Relaxed structures: HgTl2PbBr4

In HgTl2PbBr4, every Tl atom was replaced by Al, Ga or In. Each began in the structure of HgTl2PbBr4, and the atoms and the lattice relaxed within its symmetry.

HgTl2PbBr4 (C2/m), relaxed in BEEF-vdW (VASP):
{"group": "C2/m", "cell": {"a": 15.199, "b": 4.649, "c": 9.806, "beta": 111.83}, "sites": [["Br", "4i", 0.1177, 0.5, 0.936], ["Br", "4i", 0.1471, 0, 0.317], ["Hg", "2d", 0, 0.5, 0.5], ["Pb", "2a", 0, 0, 0], ["Tl", "4i", 0.2134, 0, 0.7159]]}

HgTl2PbBr4 (C2/m), relaxed in r2SCAN+SOC (our DFT code):
{"group": "C2/m", "cell": {"a": 13.766, "b": 4.518, "c": 9.464, "beta": 111.76}, "sites": [["Br", "4i", 0.1263, 0.5, 0.9341], ["Br", "4i", 0.1519, 0, 0.3252], ["Hg", "2d", 0, 0.5, 0.5], ["Pb", "2a", 0, 0, 0], ["Tl", "4i", 0.1919, 0, 0.6997]]}

HgTl2PbBr4 (C2/m), relaxed in HISS+SOC (our DFT code):
{"group": "C2/m", "cell": {"a": 14.079, "b": 4.5, "c": 9.438, "beta": 112.01}, "sites": [["Br", "4i", 0.1238, 0.5, 0.9353], ["Br", "4i", 0.1521, 0, 0.3235], ["Hg", "2d", 0, 0.5, 0.5], ["Pb", "2a", 0, 0, 0], ["Tl", "4i", 0.197, 0, 0.7025]]}

HgTl2PbBr4 (C2/m), relaxed in HSE06 (our DFT code):
{"group": "C2/m", "cell": {"a": 14.595, "b": 4.548, "c": 9.532, "beta": 111.91}, "sites": [["Br", "4i", 0.1204, 0.5, 0.9358], ["Br", "4i", 0.15, 0, 0.321], ["Hg", "2d", 0, 0.5, 0.5], ["Pb", "2a", 0, 0, 0], ["Tl", "4i", 0.2051, 0, 0.7082]]}

HgTl2PbBr4 (C2/m), relaxed in optB88-vdW (CP2K):
{"group": "C2/m", "cell": {"a": 13.714, "b": 4.602, "c": 9.525, "beta": 110.91}, "sites": [["Br", "4i", 0.1297, 0.5, 0.9345], ["Br", "4i", 0.1496, 0, 0.3267], ["Hg", "2d", 0, 0.5, 0.5], ["Pb", "2a", 0, 0, 0], ["Tl", "4i", 0.1936, 0, 0.7016]]}

HgAl2PbBr4 (C2/m), unstable to distortion according to a learned potential, relaxed in PBEsol (our DFT code):
{"group": "C2/m", "cell": {"a": 13.629, "b": 4.259, "c": 9.238, "beta": 111.62}, "sites": [["Al", "4i", 0.1214, 0, 0.5289], ["Br", "4i", 0.1008, 0.5, 0.877], ["Br", "4i", 0.191, 0, 0.3147], ["Hg", "2d", 0, 0.5, 0.5], ["Pb", "2a", 0, 0, 0]]}

HgAl2PbBr4 (C2/m), unstable to distortion according to a learned potential, relaxed in BEEF-vdW (VASP):
{"group": "C2/m", "cell": {"a": 14.219, "b": 4.496, "c": 9.606, "beta": 110.64}, "sites": [["Al", "4i", 0.1149, 0, 0.5191], ["Br", "4i", 0.1007, 0.5, 0.8864], ["Br", "4i", 0.1819, 0, 0.3149], ["Hg", "2d", 0, 0.5, 0.5], ["Pb", "2a", 0, 0, 0]]}

HgAl2PbBr4 (C2/m), unstable to distortion according to a learned potential, relaxed in r2SCAN+SOC (our DFT code):
{"group": "C2/m", "cell": {"a": 14.157, "b": 4.287, "c": 9.489, "beta": 110.95}, "sites": [["Al", "4i", 0.1045, 0, 0.4925], ["Br", "4i", 0.0954, 0.5, 0.8728], ["Br", "4i", 0.1841, 0, 0.3078], ["Hg", "2d", 0, 0.5, 0.5], ["Pb", "2a", 0, 0, 0]]}

HgAl2PbBr4 (C2/m), unstable to distortion according to a learned potential, relaxed in HISS+SOC (our DFT code):
{"group": "C2/m", "cell": {"a": 14.339, "b": 4.278, "c": 9.587, "beta": 111.95}, "sites": [["Al", "4i", 0.1019, 0, 0.4842], ["Br", "4i", 0.0886, 0.5, 0.8695], ["Br", "4i", 0.184, 0, 0.3088], ["Hg", "2d", 0, 0.5, 0.5], ["Pb", "2a", 0, 0, 0]]}

HgGa2PbBr4 (C2/m), relaxed in PBEsol (our DFT code):
{"group": "C2/m", "cell": {"a": 12.534, "b": 4.274, "c": 9.225, "beta": 110.02}, "sites": [["Br", "4i", 0.1257, 0.5, 0.9005], ["Br", "4i", 0.1711, 0, 0.3263], ["Ga", "4i", 0.1659, 0, 0.6561], ["Hg", "2d", 0, 0.5, 0.5], ["Pb", "2a", 0, 0, 0]]}

HgGa2PbBr4 (C2/m), relaxed in r2SCAN+SOC (our DFT code):
{"group": "C2/m", "cell": {"a": 13.004, "b": 4.333, "c": 9.385, "beta": 110.79}, "sites": [["Br", "4i", 0.1232, 0.5, 0.9064], ["Br", "4i", 0.1723, 0, 0.3252], ["Ga", "4i", 0.1705, 0, 0.6559], ["Hg", "2d", 0, 0.5, 0.5], ["Pb", "2a", 0, 0, 0]]}

HgGa2PbBr4 (C2/m), relaxed in HISS+SOC (our DFT code):
{"group": "C2/m", "cell": {"a": 13.701, "b": 4.383, "c": 9.228, "beta": 112.85}, "sites": [["Br", "4i", 0.1286, 0.5, 0.9347], ["Br", "4i", 0.1674, 0, 0.3284], ["Ga", "4i", 0.1962, 0, 0.6961], ["Hg", "2d", 0, 0.5, 0.5], ["Pb", "2a", 0, 0, 0]]}

HgGa2PbBr4 (C2/m), relaxed in HSE06 (our DFT code):
{"group": "C2/m", "cell": {"a": 14.143, "b": 4.417, "c": 9.391, "beta": 113.57}, "sites": [["Br", "4i", 0.1279, 0.5, 0.9419], ["Br", "4i", 0.1657, 0, 0.3268], ["Ga", "4i", 0.2072, 0, 0.707], ["Hg", "2d", 0, 0.5, 0.5], ["Pb", "2a", 0, 0, 0]]}

HgGa2PbBr4 (C2/m), relaxed in optB88-vdW (CP2K):
{"group": "C2/m", "cell": {"a": 13.535, "b": 4.443, "c": 9.256, "beta": 111.64}, "sites": [["Br", "4i", 0.1331, 0.5, 0.9314], ["Br", "4i", 0.1661, 0, 0.3306], ["Ga", "4i", 0.1936, 0, 0.7005], ["Hg", "2d", 0, 0.5, 0.5], ["Pb", "2a", 0, 0, 0]]}

HgIn2PbBr4 (C2/m), relaxed in BEEF-vdW (VASP):
{"group": "C2/m", "cell": {"a": 14.891, "b": 4.594, "c": 9.873, "beta": 113.28}, "sites": [["Br", "4i", 0.1213, 0.5, 0.9407], ["Br", "4i", 0.154, 0, 0.3197], ["Hg", "2d", 0, 0.5, 0.5], ["In", "4i", 0.2079, 0, 0.7107], ["Pb", "2a", 0, 0, 0]]}

HgIn2PbBr4 (C2/m), relaxed in r2SCAN+SOC (our DFT code):
{"group": "C2/m", "cell": {"a": 13.476, "b": 4.507, "c": 9.498, "beta": 113.23}, "sites": [["Br", "4i", 0.1271, 0.5, 0.9346], ["Br", "4i", 0.1636, 0, 0.3272], ["Hg", "2d", 0, 0.5, 0.5], ["In", "4i", 0.1811, 0, 0.6881], ["Pb", "2a", 0, 0, 0]]}

HgIn2PbBr4 (C2/m), relaxed in HISS+SOC (our DFT code):
{"group": "C2/m", "cell": {"a": 13.787, "b": 4.493, "c": 9.494, "beta": 113.48}, "sites": [["Br", "4i", 0.1257, 0.5, 0.9385], ["Br", "4i", 0.1616, 0, 0.3256], ["Hg", "2d", 0, 0.5, 0.5], ["In", "4i", 0.1881, 0, 0.6937], ["Pb", "2a", 0, 0, 0]]}

HgIn2PbBr4 (C2/m), relaxed in HSE06 (our DFT code):
{"group": "C2/m", "cell": {"a": 14.259, "b": 4.514, "c": 9.624, "beta": 113.73}, "sites": [["Br", "4i", 0.1239, 0.5, 0.9415], ["Br", "4i", 0.1594, 0, 0.3237], ["Hg", "2d", 0, 0.5, 0.5], ["In", "4i", 0.1971, 0, 0.7007], ["Pb", "2a", 0, 0, 0]]}

HgIn2PbBr4 (C2/m), relaxed in optB88-vdW (CP2K):
{"group": "C2/m", "cell": {"a": 13.567, "b": 4.577, "c": 9.548, "beta": 112.14}, "sites": [["Br", "4i", 0.1304, 0.5, 0.9353], ["Br", "4i", 0.1579, 0, 0.3284], ["Hg", "2d", 0, 0.5, 0.5], ["In", "4i", 0.1882, 0, 0.6961], ["Pb", "2a", 0, 0, 0]]}

HgAl2PbBr4 (C2/m), held on the lattice of HgTl2PbBr4, relaxed in r2SCAN (our DFT code):
{"group": "C2/m", "cell": {"a": 13.863, "b": 4.531, "c": 9.459, "beta": 111.53}, "sites": [["Al", "4i", 0.1052, 0, 0.5172], ["Br", "4i", 0.0967, 0.5, 0.884], ["Br", "4i", 0.1761, 0, 0.3197], ["Hg", "2d", 0, 0.5, 0.5], ["Pb", "2a", 0, 0, 0]]}

HgAl2PbBr4 (C2/m), held on the lattice of HgTl2PbBr4, relaxed in PBEsol (our DFT code):
{"group": "C2/m", "cell": {"a": 13.387, "b": 4.471, "c": 9.315, "beta": 111.65}, "sites": [["Al", "4i", 0.1181, 0, 0.5335], ["Br", "4i", 0.0973, 0.5, 0.8796], ["Br", "4i", 0.1862, 0, 0.3199], ["Hg", "2d", 0, 0.5, 0.5], ["Pb", "2a", 0, 0, 0]]}

HgAl2PbBr4 (C2/m), held on the lattice of HgTl2PbBr4, relaxed in BEEF-vdW (VASP):
{"group": "C2/m", "cell": {"a": 15.208, "b": 4.649, "c": 9.805, "beta": 111.83}, "sites": [["Al", "4i", 0.1033, 0, 0.5084], ["Br", "4i", 0.0905, 0.5, 0.8879], ["Br", "4i", 0.1692, 0, 0.3171], ["Hg", "2d", 0, 0.5, 0.5], ["Pb", "2a", 0, 0, 0]]}

HgAl2PbBr4 (C2/m), held on the lattice of HgTl2PbBr4, relaxed in r2SCAN+SOC (our DFT code):
{"group": "C2/m", "cell": {"a": 13.767, "b": 4.518, "c": 9.465, "beta": 111.77}, "sites": [["Al", "4i", 0.1056, 0, 0.5164], ["Br", "4i", 0.0977, 0.5, 0.8842], ["Br", "4i", 0.1774, 0, 0.3199], ["Hg", "2d", 0, 0.5, 0.5], ["Pb", "2a", 0, 0, 0]]}

HgAl2PbBr4 (C2/m), held on the lattice of HgTl2PbBr4, relaxed in HISS+SOC (our DFT code):
{"group": "C2/m", "cell": {"a": 14.074, "b": 4.5, "c": 9.438, "beta": 112.02}, "sites": [["Al", "4i", 0.0994, 0, 0.4981], ["Br", "4i", 0.0891, 0.5, 0.8764], ["Br", "4i", 0.1791, 0, 0.3152], ["Hg", "2d", 0, 0.5, 0.5], ["Pb", "2a", 0, 0, 0]]}

HgAl2PbBr4 (C2/m), held on the lattice of HgTl2PbBr4, relaxed in HSE06 (our DFT code):
{"group": "C2/m", "cell": {"a": 14.603, "b": 4.549, "c": 9.532, "beta": 111.93}, "sites": [["Al", "4i", 0.0984, 0, 0.5044], ["Br", "4i", 0.0868, 0.5, 0.8785], ["Br", "4i", 0.1721, 0, 0.3176], ["Hg", "2d", 0, 0.5, 0.5], ["Pb", "2a", 0, 0, 0]]}
